Relaxed structures: Zr5C2N3

Shear strain was applied to Zr5C2N3 between [010] and [100]. The strain is the decrease of the right angle between them, in hundredths of a radian. Indices refer to the conventional cell of the ordered crystal (C2/m). On the cubic axes of the simpler crystal in which C and N aren't told apart, [010] is of the type <110> and [100] is of the type <332>. Only the atoms relaxed in the strained cells.

Zr5C2N3 (C2/m), relaxed in PBE (VASP):
{"group": "C2/m", "cell": {"a": 10.88, "b": 3.283, "c": 8.044, "beta": 119.34}, "sites": [["C", "4i", 0.0996, 0.5, 0.3967], ["N", "2a", 0, 0, 0], ["N", "4i", 0.1998, 0, 0.805], ["Zr", "2c", 0, 0, 0.5], ["Zr", "4i", 0.0966, 0.5, 0.8972], ["Zr", "4i", 0.2023, 0, 0.3034]]}

Zr5C2N3 (C2/m), relaxed in r2SCAN (VASP):
{"group": "C2/m", "cell": {"a": 10.868, "b": 3.279, "c": 8.036, "beta": 119.34}, "sites": [["C", "4i", 0.0995, 0.5, 0.3964], ["N", "2a", 0, 0, 0], ["N", "4i", 0.2, 0, 0.8056], ["Zr", "2c", 0, 0, 0.5], ["Zr", "4i", 0.0963, 0.5, 0.8969], ["Zr", "4i", 0.2024, 0, 0.3037]]}

Zr5C2N3 (C2/m), +1.8% shear strain between [010] and [100], relaxed in PBE (VASP):
{"group": "P-1", "cell": {"a": 3.283, "b": 5.654, "c": 7.35, "alpha": 75.16, "beta": 77.31, "gamma": 74.16}, "sites": [["C", "2i", 0.4005, 0.8025, 0.3967], ["N", "1a", 0, 0, 0], ["N", "2i", 0.1993, 0.4054, 0.195], ["Zr", "1g", 0, 0.5, 0.5], ["Zr", "2i", 0.2001, 0.8989, 0.6966], ["Zr", "2i", 0.4041, 0.2959, 0.8972]]}

Zr5C2N3 (C2/m), +3.6% shear strain between [010] and [100], relaxed in PBE (VASP):
{"group": "P-1", "cell": {"a": 3.283, "b": 5.626, "c": 7.344, "alpha": 75.36, "beta": 77.52, "gamma": 75.11}, "sites": [["C", "2i", 0.4005, 0.8026, 0.3967], ["N", "1a", 0, 0, 0], ["N", "2i", 0.1987, 0.4055, 0.1949], ["Zr", "1g", 0, 0.5, 0.5], ["Zr", "2i", 0.1979, 0.8991, 0.6966], ["Zr", "2i", 0.4046, 0.2959, 0.8972]]}

Zr5C2N3 (C2/m), +5.4% shear strain between [010] and [100], relaxed in PBE (VASP):
{"group": "P-1", "cell": {"a": 3.284, "b": 5.599, "c": 7.338, "alpha": 75.57, "beta": 77.72, "gamma": 76.07}, "sites": [["C", "2i", 0.4004, 0.8026, 0.3966], ["N", "1a", 0, 0, 0], ["N", "2i", 0.1979, 0.4058, 0.1948], ["Zr", "1g", 0, 0.5, 0.5], ["Zr", "2i", 0.1955, 0.8994, 0.6965], ["Zr", "2i", 0.4052, 0.2959, 0.8972]]}

Zr5C2N3 (C2/m), +5.4% shear strain between [010] and [100], relaxed in r2SCAN (VASP):
{"group": "P-1", "cell": {"a": 3.28, "b": 5.593, "c": 7.331, "alpha": 75.57, "beta": 77.72, "gamma": 76.07}, "sites": [["C", "2i", 0.4006, 0.8027, 0.3962], ["N", "1a", 0, 0, 0], ["N", "2i", 0.198, 0.4062, 0.1941], ["Zr", "1g", 0, 0.5, 0.5], ["Zr", "2i", 0.1958, 0.8994, 0.6962], ["Zr", "2i", 0.4054, 0.2958, 0.8968]]}
